Relaxed structures: CaY2Te3

In CaY2Te3, one Te atom in 27 (next to 3 Ca and 3 Y) was replaced by Se or I. All runs used one cell of 54 atoms, in which the atoms and the lattice relaxed.

CaY2Te3 (P-3m1), relaxed in HSE06:
{"group": "P-3m1", "cell": {"a": 4.397, "c": 10.737}, "sites": [["Ca", "1a", 0, 0, 0], ["Te", "1b", 0, 0, 0.5], ["Te", "2d", "1/3", "2/3", 0.1741], ["Y", "2d", "1/3", "2/3", 0.6511]]}

Se substituting for Te (next to 3 Ca and 3 Y) in CaY2Te3 (P-3m1), 1 in 27, relaxed in r2SCAN:
{"group": "R3m", "cell": {"a": 13.214, "c": 32.165}, "sites": [["Ca", "9b", 0.1072, 0.2144, 0.2195], ["Ca", "9b", 0.1107, 0.5554, 0.2224], ["Ca", "9b", 0.1108, 0.5554, 0.5557], ["Se", "3a", 0, 0, 0.1645], ["Te", "3a", 0, 0, 0.4984], ["Te", "3a", 0, 0, 0.8316], ["Te", "9b", 0.1063, 0.5531, 0.3898], ["Te", "9b", 0.1088, 0.5544, 0.7219], ["Te", "9b", 0.1109, 0.5555, 0.0558], ["Te", "9b", 0.2211, 0.1106, 0.2795], ["Te", "9b", 0.2216, 0.4431, 0.2794], ["Te", "9b", 0.2219, 0.111, 0.9468], ["Te", "18c", 0.0009, 0.3338, 0.8311], ["Y", "3a", 0, 0, 0.0057], ["Y", "3a", 0, 0, 0.338], ["Y", "3a", 0, 0, 0.6722], ["Y", "9b", 0.2102, 0.1051, 0.1083], ["Y", "9b", 0.2206, 0.1103, 0.773], ["Y", "9b", 0.2213, 0.1107, 0.4402], ["Y", "18c", 0.0017, 0.3335, 0.3376]]}

Se substituting for Te (next to 3 Ca and 3 Y) in CaY2Te3 (P-3m1), 1 in 27, relaxed in PBEsol:
{"group": "R3m", "cell": {"a": 13.021, "c": 31.736}, "sites": [["Ca", "9b", 0.107, 0.2139, 0.2194], ["Ca", "9b", 0.1108, 0.5554, 0.5558], ["Ca", "9b", 0.1108, 0.5554, 0.2224], ["Se", "3a", 0, 0, 0.1645], ["Te", "3a", 0, 0, 0.4983], ["Te", "3a", 0, 0, 0.8317], ["Te", "9b", 0.1061, 0.5531, 0.39], ["Te", "9b", 0.1093, 0.5546, 0.7218], ["Te", "9b", 0.111, 0.2221, 0.3893], ["Te", "9b", 0.2213, 0.1107, 0.2795], ["Te", "9b", 0.2215, 0.443, 0.2792], ["Te", "9b", 0.2221, 0.111, 0.9468], ["Te", "18c", 0.0008, 0.3335, 0.8312], ["Y", "3a", 0, 0, 0.0047], ["Y", "3a", 0, 0, 0.3373], ["Y", "3a", 0, 0, 0.6716], ["Y", "9b", 0.2104, 0.1052, 0.1091], ["Y", "9b", 0.2207, 0.1103, 0.7736], ["Y", "9b", 0.2221, 0.1111, 0.4408], ["Y", "18c", 0.0019, 0.3336, 0.337]]}

Se substituting for Te (next to 3 Ca and 3 Y) in CaY2Te3 (P-3m1), 1 in 27, relaxed in HSE06:
{"group": "R3m", "cell": {"a": 13.16, "c": 32.139}, "sites": [["Ca", "9b", 0.1073, 0.2146, 0.2195], ["Ca", "9b", 0.1108, 0.5554, 0.2224], ["Ca", "9b", 0.1109, 0.5555, 0.5558], ["Se", "3a", 0, 0, 0.1642], ["Te", "3a", 0, 0, 0.498], ["Te", "3a", 0, 0, 0.8314], ["Te", "9b", 0.1059, 0.553, 0.3899], ["Te", "9b", 0.109, 0.5545, 0.7217], ["Te", "9b", 0.111, 0.5555, 0.056], ["Te", "9b", 0.221, 0.1105, 0.2798], ["Te", "9b", 0.2216, 0.4432, 0.2797], ["Te", "9b", 0.2222, 0.1111, 0.9472], ["Te", "18c", 0.0009, 0.3337, 0.8308], ["Y", "3a", 0, 0, 0.0059], ["Y", "3a", 0, 0, 0.3386], ["Y", "3a", 0, 0, 0.6728], ["Y", "9b", 0.2103, 0.1052, 0.1078], ["Y", "9b", 0.2203, 0.1102, 0.7725], ["Y", "9b", 0.2218, 0.1109, 0.4397], ["Y", "18c", 0.002, 0.3334, 0.3381]]}

I substituting for Te (next to 3 Ca and 3 Y) in CaY2Te3 (P-3m1), 1 in 27, relaxed in r2SCAN:
{"group": "R3m", "cell": {"a": 13.265, "c": 32.225}, "sites": [["Ca", "9b", 0.103, 0.5515, 0.8917], ["Ca", "9b", 0.1109, 0.5554, 0.2218], ["Ca", "9b", 0.1109, 0.2218, 0.8889], ["I", "3a", 0, 0, 0.165], ["Te", "3a", 0, 0, 0.4975], ["Te", "3a", 0, 0, 0.8309], ["Te", "9b", 0.1083, 0.2166, 0.7208], ["Te", "9b", 0.1097, 0.2194, 0.0568], ["Te", "9b", 0.1107, 0.5553, 0.0553], ["Te", "9b", 0.221, 0.1105, 0.6137], ["Te", "9b", 0.2217, 0.1108, 0.2797], ["Te", "9b", 0.2221, 0.1111, 0.9464], ["Te", "18c", 0.0002, 0.3319, 0.1647], ["Y", "3a", 0, 0, 0.0046], ["Y", "3a", 0, 0, 0.3382], ["Y", "3a", 0, 0, 0.6699], ["Y", "9b", 0.2155, 0.431, 0.7704], ["Y", "9b", 0.2218, 0.4436, 0.4399], ["Y", "9b", 0.222, 0.444, 0.1061], ["Y", "18c", 0.001, 0.3312, 0.0052]]}

I substituting for Te (next to 3 Ca and 3 Y) in CaY2Te3 (P-3m1), 1 in 27, relaxed in PBEsol:
{"group": "R3m", "cell": {"a": 13.067, "c": 31.793}, "sites": [["Ca", "9b", 0.104, 0.552, 0.8915], ["Ca", "9b", 0.1109, 0.2217, 0.8888], ["Ca", "9b", 0.111, 0.5555, 0.222], ["I", "3a", 0, 0, 0.1641], ["Te", "3a", 0, 0, 0.4977], ["Te", "3a", 0, 0, 0.8309], ["Te", "9b", 0.1084, 0.2169, 0.7208], ["Te", "9b", 0.1098, 0.2196, 0.0569], ["Te", "9b", 0.1104, 0.5552, 0.0552], ["Te", "9b", 0.2215, 0.1108, 0.6138], ["Te", "9b", 0.2218, 0.1109, 0.2796], ["Te", "9b", 0.222, 0.111, 0.9464], ["Te", "18c", 0.0005, 0.3322, 0.1648], ["Y", "3a", 0, 0, 0.004], ["Y", "3a", 0, 0, 0.3376], ["Y", "3a", 0, 0, 0.6693], ["Y", "9b", 0.2158, 0.4315, 0.7713], ["Y", "9b", 0.2217, 0.4433, 0.4406], ["Y", "9b", 0.2219, 0.1109, 0.44], ["Y", "18c", 0.0013, 0.3312, 0.0045]]}

I substituting for Te (next to 3 Ca and 3 Y) in CaY2Te3 (P-3m1), 1 in 27, relaxed in HSE06:
{"group": "R3m", "cell": {"a": 13.217, "c": 32.178}, "sites": [["Ca", "9b", 0.103, 0.5515, 0.8918], ["Ca", "9b", 0.1109, 0.2218, 0.8888], ["Ca", "9b", 0.1109, 0.5554, 0.2219], ["I", "3a", 0, 0, 0.1646], ["Te", "3a", 0, 0, 0.4972], ["Te", "3a", 0, 0, 0.8305], ["Te", "9b", 0.1081, 0.2163, 0.7207], ["Te", "9b", 0.1096, 0.2192, 0.057], ["Te", "9b", 0.1105, 0.5552, 0.0551], ["Te", "9b", 0.2211, 0.1105, 0.6141], ["Te", "9b", 0.2218, 0.1109, 0.2801], ["Te", "9b", 0.2219, 0.1109, 0.9467], ["Te", "18c", 0.0004, 0.3319, 0.1643], ["Y", "3a", 0, 0, 0.0052], ["Y", "3a", 0, 0, 0.3387], ["Y", "3a", 0, 0, 0.6703], ["Y", "9b", 0.2153, 0.4305, 0.77], ["Y", "9b", 0.2217, 0.4434, 0.4394], ["Y", "9b", 0.2222, 0.1111, 0.4388], ["Y", "18c", 0.0008, 0.3307, 0.0057]]}
